Relaxed structures: Fe4Pt5Ni4

One point defect at a time was put into Fe4Pt5Ni4: Fe vacancy; Fe-on-Pt antisite (next to 4 Fe and 8 Pt); Ni-on-Pt antisite (next to 4 Fe and 8 Pt). The perfect cell has 26 atoms. Its lattice was held, and the atoms relaxed.

Fe4Pt5Ni4 (P-1), spin-polarized, relaxed in r2SCAN:
{"group": "P-1", "cell": {"a": 3.761, "b": 6.999, "c": 6.999, "alpha": 85.86, "beta": 74.41, "gamma": 74.41}, "sites": [["Fe", "2i", 0.1409, 0.6195, 0.099], ["Fe", "2i", 0.2397, 0.9011, 0.6195], ["Ni", "2i", 0.0758, 0.3145, 0.5338], ["Ni", "2i", 0.3904, 0.5337, 0.6856], ["Pt", "1a", 0, 0, 0], ["Pt", "2i", 0.2958, 0.2537, 0.1545], ["Pt", "2i", 0.4505, 0.8456, 0.2537]]}

Fe4Pt5Ni4 (P-1), spin-polarized, relaxed in PBEsol:
{"group": "P-1", "cell": {"a": 3.689, "b": 6.94, "c": 6.94, "alpha": 85.95, "beta": 74.59, "gamma": 74.59}, "sites": [["Fe", "2i", 0.1515, 0.0858, 0.611], ["Fe", "2i", 0.2372, 0.611, 0.9142], ["Ni", "2i", 0.0738, 0.5369, 0.3154], ["Ni", "2i", 0.3892, 0.6846, 0.5369], ["Pt", "1a", 0, 0, 0], ["Pt", "2i", 0.2948, 0.164, 0.2467], ["Pt", "2i", 0.4588, 0.2467, 0.836]]}

A neutral Fe vacancy in Fe4Pt5Ni4 (P-1), 26-atom cell, spin-polarized, relaxed in r2SCAN:
25
Lattice="4.767 -4.767 1.8806 -4.767 -4.767 1.8806 0 0 -7.5224" pbc="T T T"
Ni 1.02 -4.059 -5.637
Fe -2.503 -3.435 -5.639
Pt -0.479 -1.945 -5.641
Fe -1.298 -7.237 -3.755
Ni 0.736 -5.812 -3.773
Pt 2.819 -4.303 -3.77
Ni -0.701 -3.75 -3.775
Fe 1.343 -2.271 -3.76
Pt -2.815 -5.217 -3.732
Pt 0.469 -7.574 -1.871
Ni -1.027 -5.449 -1.88
Pt -4.747 -4.758 -1.877
Ni 1.038 -4.043 -1.88
Pt -0.502 -2.005 -1.876
Fe 2.526 -6.156 -1.835
Fe -1.35 -7.267 -0.008
Ni 0.67 -5.782 0.007
Pt -2.818 -5.218 -0.029
Pt 2.805 -4.324 0.009
Ni -0.722 -3.734 0.014
Fe 1.392 -2.226 -0.003
Pt -0.009 -0.008 -0.003
Fe 2.49 -6.191 1.829
Pt 0.453 -7.595 1.866
Ni -1.053 -5.494 1.884

A neutral Fe vacancy in Fe4Pt5Ni4 (P-1), 26-atom cell, spin-polarized, relaxed in PBEsol:
25
Lattice="4.7309 -4.7309 1.8447 -4.7309 -4.7309 1.8447 0 0 -7.3787" pbc="T T T"
Ni 1.036 -4.028 -5.53
Fe -2.488 -3.326 -5.532
Pt -0.408 -1.933 -5.537
Fe -1.377 -7.195 -3.678
Ni 0.716 -5.785 -3.691
Pt -2.79 -5.103 -3.663
Pt 2.79 -4.337 -3.696
Ni -0.68 -3.705 -3.705
Fe 1.415 -2.235 -3.682
Pt 0.415 -7.52 -1.824
Fe 2.507 -6.172 -1.815
Ni -1.034 -5.424 -1.85
Pt -4.723 -4.728 -1.836
Ni 1.033 -4.021 -1.849
Pt -0.456 -1.992 -1.838
Fe -1.429 -7.217 -0.008
Ni 0.66 -5.753 0
Pt -2.791 -5.104 -0.03
Pt 2.774 -4.345 0.007
Ni -0.693 -3.701 0.016
Fe 1.463 -2.196 -0.012
Pt 0.396 -7.524 1.824
Fe 2.478 -6.196 1.812
Ni -1.06 -5.439 1.85
Pt 4.729 -4.728 1.837

A neutral Fe-on-Pt antisite (next to 4 Fe and 8 Pt) in Fe4Pt5Ni4 (P-1), 26-atom cell, spin-polarized, relaxed in r2SCAN:
{"group": "P-1", "cell": {"a": 6.999, "b": 6.999, "c": 7.522, "alpha": 74.41, "beta": 74.41, "gamma": 85.86}, "sites": [["Fe", "1a", 0, 0, 0], ["Fe", "2i", 0.0962, 0.6194, 0.0713], ["Fe", "2i", 0.0973, 0.6194, 0.5706], ["Fe", "2i", 0.3804, 0.0958, 0.8808], ["Fe", "2i", 0.3807, 0.0976, 0.3807], ["Ni", "2i", 0.3142, 0.4666, 0.3051], ["Ni", "2i", 0.3145, 0.4667, 0.8046], ["Ni", "2i", 0.4665, 0.6856, 0.462], ["Ni", "2i", 0.4669, 0.6857, 0.9617], ["Pt", "1b", 0, 0, 0.5], ["Pt", "2i", 0.1536, 0.2502, 0.1446], ["Pt", "2i", 0.1542, 0.2508, 0.6534], ["Pt", "2i", 0.2503, 0.8459, 0.2216], ["Pt", "2i", 0.2507, 0.8462, 0.7301]]}

A neutral Fe-on-Pt antisite (next to 4 Fe and 8 Pt) in Fe4Pt5Ni4 (P-1), 26-atom cell, spin-polarized, relaxed in PBEsol:
{"group": "P-1", "cell": {"a": 6.94, "b": 6.94, "c": 7.379, "alpha": 74.59, "beta": 74.59, "gamma": 85.95}, "sites": [["Fe", "1a", 0, 0, 0], ["Fe", "2i", 0.0863, 0.612, 0.5756], ["Fe", "2i", 0.0867, 0.6119, 0.0754], ["Fe", "2i", 0.3879, 0.0869, 0.3813], ["Fe", "2i", 0.3881, 0.0861, 0.8813], ["Ni", "2i", 0.3143, 0.4639, 0.3058], ["Ni", "2i", 0.3156, 0.4648, 0.8045], ["Ni", "2i", 0.4637, 0.6852, 0.4625], ["Ni", "2i", 0.4651, 0.6849, 0.9625], ["Pt", "1b", 0, 0, 0.5], ["Pt", "2i", 0.1609, 0.2438, 0.1434], ["Pt", "2i", 0.1614, 0.2444, 0.6538], ["Pt", "2i", 0.2437, 0.8386, 0.2243], ["Pt", "2i", 0.2446, 0.8391, 0.7341]]}

A neutral Ni-on-Pt antisite (next to 4 Fe and 8 Pt) in Fe4Pt5Ni4 (P-1), 26-atom cell, spin-polarized, relaxed in r2SCAN:
{"group": "P-1", "cell": {"a": 6.999, "b": 6.999, "c": 7.522, "alpha": 74.41, "beta": 74.41, "gamma": 85.86}, "sites": [["Fe", "2i", 0.0977, 0.622, 0.07], ["Fe", "2i", 0.0988, 0.6191, 0.5706], ["Fe", "2i", 0.3781, 0.0971, 0.8816], ["Fe", "2i", 0.3807, 0.0995, 0.3797], ["Ni", "1a", 0, 0, 0], ["Ni", "2i", 0.3106, 0.4653, 0.3063], ["Ni", "2i", 0.3155, 0.467, 0.8042], ["Ni", "2i", 0.4653, 0.6879, 0.4616], ["Ni", "2i", 0.4671, 0.686, 0.9618], ["Pt", "1b", 0, 0, 0.5], ["Pt", "2i", 0.1515, 0.2507, 0.1443], ["Pt", "2i", 0.1522, 0.2499, 0.6548], ["Pt", "2i", 0.2502, 0.8482, 0.7302], ["Pt", "2i", 0.2505, 0.848, 0.2207]]}

A neutral Ni-on-Pt antisite (next to 4 Fe and 8 Pt) in Fe4Pt5Ni4 (P-1), 26-atom cell, spin-polarized, relaxed in PBEsol:
{"group": "P-1", "cell": {"a": 6.94, "b": 6.94, "c": 7.379, "alpha": 74.59, "beta": 74.59, "gamma": 85.95}, "sites": [["Fe", "2i", 0.0863, 0.6139, 0.0753], ["Fe", "2i", 0.0863, 0.6116, 0.5751], ["Fe", "2i", 0.3863, 0.0858, 0.8817], ["Fe", "2i", 0.3882, 0.0869, 0.3815], ["Ni", "1a", 0, 0, 0], ["Ni", "2i", 0.3118, 0.4622, 0.3068], ["Ni", "2i", 0.3157, 0.4649, 0.8045], ["Ni", "2i", 0.4622, 0.6872, 0.4623], ["Ni", "2i", 0.4649, 0.6853, 0.9628], ["Pt", "1b", 0, 0, 0.5], ["Pt", "2i", 0.16, 0.2441, 0.1434], ["Pt", "2i", 0.1608, 0.2436, 0.6544], ["Pt", "2i", 0.2438, 0.8398, 0.7343], ["Pt", "2i", 0.2438, 0.8394, 0.224]]}
